Relaxed structures: MgZnF4

Biaxial strain was applied to MgZnF4 in the (001) plane. Positive strain is tensile. Indices refer to the conventional cell of the ordered crystal (Cmmm). On the tetragonal axes of the simpler crystal in which Mg and Zn aren't told apart, (001) is of the type {001}. The atoms and the rest of the lattice relaxed, so that the only stress is the imposed one.

MgZnF4 (Cmmm), -0.75% biaxial strain in the (001) plane, relaxed in LDA (Quantum ESPRESSO) (doubtful):
{"group": "Cmmm", "cell": {"a": 6.433, "b": 6.464, "c": 3.074}, "sites": [["F", "4g", 0.193, 0.5, 0], ["F", "4j", 0, 0.2003, 0.5], ["Mg", "2c", 0, 0.5, 0.5], ["Zn", "2a", 0, 0, 0]]}

MgZnF4 (Cmmm), -1.5% biaxial strain in the (001) plane, relaxed in LDA (Quantum ESPRESSO) (doubtful):
{"group": "Cmmm", "cell": {"a": 6.385, "b": 6.415, "c": 3.095}, "sites": [["F", "4g", 0.1927, 0.5, 0], ["F", "4j", 0, 0.1999, 0.5], ["Mg", "2c", 0, 0.5, 0.5], ["Zn", "2a", 0, 0, 0]]}

MgZnF4 (Cmmm), -2.25% biaxial strain in the (001) plane, relaxed in LDA (Quantum ESPRESSO) (doubtful):
{"group": "Cmmm", "cell": {"a": 6.336, "b": 6.366, "c": 3.117}, "sites": [["F", "4g", 0.1923, 0.5, 0], ["F", "4j", 0, 0.1995, 0.5], ["Mg", "2c", 0, 0.5, 0.5], ["Zn", "2a", 0, 0, 0]]}

MgZnF4 (Cmmm), -2.25% biaxial strain in the (001) plane, other dimensions held, relaxed in LDA (Quantum ESPRESSO) (doubtful):
{"group": "Cmmm", "cell": {"a": 6.336, "b": 6.366, "c": 3.054}, "sites": [["F", "4g", 0.1929, 0.5, 0], ["F", "4j", 0, 0.2009, 0.5], ["Mg", "2c", 0, 0.5, 0.5], ["Zn", "2a", 0, 0, 0]]}
